Crystal record: Fe3Bi4O6F6 (I-43m)

The starting structure is that of Zn3Sb4O6F6 (I-43m), with Zn replaced by Fe, and Sb replaced by Bi.

VASP relaxed the atoms and the lattice in PBE+U, with PBE PAW potentials (O, F, Fe_pv, Bi), a 520 eV cutoff, Gaussian smearing of 0.05 eV, U = 5.3 eV on Fe d and 4×4×4 k-points along the computed cell's own vectors. r2SCAN was run once at that geometry, with no U, from the same starting spins. The spins are collinear and spin–orbit coupling is left out, so no moment has an orbital part. An atom's moment is the part within a sphere round it, so the atoms' moments needn't add up to the cell's. In a test, such moments on V to Ni lay typically 0.2 to 0.4 μB from measured ordered moments. In a test, a search of spin orders like the one below ended with antiparallel spins for three in four known antiferromagnets, and with parallel ones for seven in eight ferromagnets.

Computing times, on virtual CPUs of a shared server
Method | k-points | Work | Runs | Total CPU time
PBE+U (VASP) | 4×4×4 | 1 cell of 19 atoms, relaxed | 5 | 89 min
r2SCAN (VASP) | 4×4×4 | 1 cell of 19 atoms, fixed geometry | 1 | 68 min
A total includes any relaxation, mostly from another method's geometry, and further runs for band edges, spin states, other properties or references, whose cells and meshes can differ.

A machine-learned potential finds that the relaxed structure, once disturbed, distorts and gains about 26 meV per atom or more. The PBE+U formation energy is against the pure elements, each relaxed by the same method but with no U on Fe. It includes the fitted corrections of Wang et al. (2021) that the Materials Project uses: −0.687 eV for each O, −0.462 eV for each F and −2.256 eV for each Fe. In a test on known compounds, such values lay typically 0.05 eV per atom from measured enthalpies, and over 0.18 in one case of ten. It doesn't show whether the crystal is stable against other compounds.

The crystal is cubic (I-43m). Its 19-atom cell in POSCAR format:
Fe3Bi4O6F6
1.0
-4.2503 4.2503 4.2503
4.2503 -4.2503 4.2503
4.2503 4.2503 -4.2503
O F Fe Bi
6 6 3 4
Direct
0 0.7427 0.7427
0.2573 0 0.2573
0 0.2573 0.2573
0.7427 0 0.7427
0.2573 0.2573 0
0.7427 0.7427 0
0.25 0.75 0.5
0.75 0.25 0.5
0.5 0.25 0.75
0.5 0.75 0.25
0.75 0.5 0.25
0.25 0.5 0.75
0 0.5 0.5
0.5 0 0.5
0.5 0.5 0
0.3309 0 0
0 0 0.3309
0 0.3309 0
0.6691 0.6691 0.6691

Spin moments in μB, in the same order of atoms:
PBE+U: 0.01 0.01 0.01 0.01 −0.01 −0.01 0.03 0.03 0.00 0.00 0.00 0.00 3.76 3.76 −3.75 0.00 0.00 0.00 0.00
r2SCAN: 0.04 0.04 0.04 0.04 −0.03 −0.03 0.06 0.06 0.00 0.00 0.00 0.00 3.69 3.69 −3.67 0.00 0.00 0.00 0.00

Property | Method and value
Net spin moment of the 19-atom cell | PBE+U gives 4.00 μB, r2SCAN gives 4.01 μB
Formation energy | PBE+U gives −2.091 eV/atom
Volume | PBE+U gives 16.16 Å³ per atom

In PBE+U the state given has antiparallel spins that don't cancel, and a gap at the computed k-points. Its spins started with sizes of 5 μB on Fe. The crystal was first relaxed from a start with parallel spins, and one other pattern of signs was then tried at that geometry. That lay 13 meV per atom of Fe below the first state, so it was relaxed in its turn and is the one given. The first had parallel spins, with a net moment of 12.00 μB for this cell. An order that wasn't tried may lie lower. The relaxation kept the symmetry of the atoms and their starting spins. Any distortions of under 0.02 Å were then averaged out.